Relaxed structures: NbCo2

In NbCo2, one Co atom in 16 was replaced by Ag, Pb or Bi. All runs used one cell of 24 atoms, in which the atoms and the lattice relaxed.

Ag substituting for Co in NbCo2 (Fd-3m), 1 in 16, relaxed in r2SCAN:
{"group": "R-3m", "cell": {"a": 9.514, "c": 11.688}, "sites": [["Ag", "3b", 0, 0, 0.5], ["Co", "9d", 0, 0.5, 0.5], ["Co", "18f", 0, 0.2516, 0], ["Co", "18h", 0.0836, 0.1672, 0.6758], ["Nb", "6c", 0, 0, 0.1204], ["Nb", "18h", 0.0103, 0.5052, 0.8752]]}

Ag substituting for Co in NbCo2 (Fd-3m), 1 in 16, relaxed in PBEsol:
{"group": "R-3m", "cell": {"a": 9.469, "c": 11.635}, "sites": [["Ag", "3b", 0, 0, 0.5], ["Co", "9d", 0, 0.5, 0.5], ["Co", "18f", 0, 0.2514, 0], ["Co", "18h", 0.0838, 0.1675, 0.6754], ["Nb", "6c", 0, 0, 0.1208], ["Nb", "18h", 0.0098, 0.5049, 0.8752]]}

Ag substituting for Co in NbCo2 (Fd-3m), 1 in 16, relaxed in HSE06:
{"group": "R-3m", "cell": {"a": 9.488, "c": 11.655}, "sites": [["Ag", "3b", 0, 0, 0.5], ["Co", "9d", 0, 0.5, 0.5], ["Co", "18f", 0, 0.2524, 0], ["Co", "18h", 0.0827, 0.1653, 0.6767], ["Nb", "6c", 0, 0, 0.119], ["Nb", "18h", 0.013, 0.5065, 0.8761]]}

Pb substituting for Co in NbCo2 (Fd-3m), 1 in 16, relaxed in r2SCAN:
{"group": "R-3m", "cell": {"a": 9.579, "c": 11.761}, "sites": [["Co", "9d", 0, 0.5, 0.5], ["Co", "18f", 0, 0.2508, 0], ["Co", "18h", 0.0847, 0.1694, 0.6784], ["Nb", "6c", 0, 0, 0.1196], ["Nb", "18h", 0.0161, 0.5081, 0.8765], ["Pb", "3b", 0, 0, 0.5]]}

Pb substituting for Co in NbCo2 (Fd-3m), 1 in 16, relaxed in PBEsol:
{"group": "R-3m", "cell": {"a": 9.535, "c": 11.704}, "sites": [["Co", "9d", 0, 0.5, 0.5], ["Co", "18f", 0, 0.2506, 0], ["Co", "18h", 0.0848, 0.1696, 0.678], ["Nb", "6c", 0, 0, 0.1199], ["Nb", "18h", 0.016, 0.508, 0.8763], ["Pb", "3b", 0, 0, 0.5]]}

Pb substituting for Co in NbCo2 (Fd-3m), 1 in 16, relaxed in HSE06:
{"group": "R-3m", "cell": {"a": 9.556, "c": 11.703}, "sites": [["Co", "9d", 0, 0.5, 0.5], ["Co", "18f", 0, 0.252, 0], ["Co", "18h", 0.0835, 0.1671, 0.6792], ["Nb", "6c", 0, 0, 0.1189], ["Nb", "18h", 0.0175, 0.5087, 0.8778], ["Pb", "3b", 0, 0, 0.5]]}

Bi substituting for Co in NbCo2 (Fd-3m), 1 in 16, relaxed in r2SCAN:
{"group": "R-3m", "cell": {"a": 9.586, "c": 11.766}, "sites": [["Bi", "3b", 0, 0, 0.5], ["Co", "9d", 0, 0.5, 0.5], ["Co", "18f", 0, 0.2504, 0], ["Co", "18h", 0.0849, 0.1698, 0.6784], ["Nb", "6c", 0, 0, 0.1199], ["Nb", "18h", 0.0162, 0.5081, 0.8767]]}

Bi substituting for Co in NbCo2 (Fd-3m), 1 in 16, relaxed in PBEsol:
{"group": "R-3m", "cell": {"a": 9.541, "c": 11.709}, "sites": [["Bi", "3b", 0, 0, 0.5], ["Co", "9d", 0, 0.5, 0.5], ["Co", "18f", 0, 0.2502, 0], ["Co", "18h", 0.0849, 0.1699, 0.678], ["Nb", "6c", 0, 0, 0.1203], ["Nb", "18h", 0.0161, 0.508, 0.8765]]}

Bi substituting for Co in NbCo2 (Fd-3m), 1 in 16, relaxed in HSE06:
{"group": "R-3m", "cell": {"a": 9.563, "c": 11.698}, "sites": [["Bi", "3b", 0, 0, 0.5], ["Co", "9d", 0, 0.5, 0.5], ["Co", "18f", 0, 0.2514, 0], ["Co", "18h", 0.0838, 0.1676, 0.6788], ["Nb", "6c", 0, 0, 0.1194], ["Nb", "18h", 0.0174, 0.5087, 0.878]]}
